Relaxed structures: TaNbAsP

Biaxial strain was applied to TaNbAsP in the (100) plane. Positive strain is tensile. Indices refer to the conventional cell of the ordered crystal (Imm2). The atoms and the rest of the lattice relaxed, so that the only stress is the imposed one.

TaNbAsP (Imm2), -0.5% biaxial strain in the (100) plane, relaxed in PBE (GPAW):
{"group": "Imm2", "cell": {"a": 3.389, "b": 3.415, "c": 11.526}, "sites": [["As", "2a", 0, 0, 0.6675], ["Nb", "2a", 0, 0, 0.2545], ["P", "2b", 0, 0.5, 0.9176], ["Ta", "2b", 0, 0.5, 0.4951]]}

TaNbAsP (Imm2), +0.5% biaxial strain in the (100) plane, relaxed in PBE (GPAW):
{"group": "Imm2", "cell": {"a": 3.361, "b": 3.45, "c": 11.642}, "sites": [["As", "2b", 0, 0.5, 0.667], ["Nb", "2b", 0, 0.5, 0.2544], ["P", "2a", 0, 0, 0.9177], ["Ta", "2a", 0, 0, 0.4956]]}

TaNbAsP (Imm2), +1% biaxial strain in the (100) plane, relaxed in PBE (GPAW):
{"group": "Imm2", "cell": {"a": 3.347, "b": 3.467, "c": 11.7}, "sites": [["As", "2a", 0, 0, 0.6668], ["Nb", "2a", 0, 0, 0.2544], ["P", "2b", 0, 0.5, 0.9177], ["Ta", "2b", 0, 0.5, 0.4959]]}

TaNbAsP (Imm2), +1% biaxial strain in the (100) plane, other dimensions held, relaxed in PBE (GPAW):
{"group": "Imm2", "cell": {"a": 3.375, "b": 3.467, "c": 11.7}, "sites": [["As", "2a", 0, 0, 0.667], ["Nb", "2a", 0, 0, 0.2545], ["P", "2b", 0, 0.5, 0.9176], ["Ta", "2b", 0, 0.5, 0.4956]]}
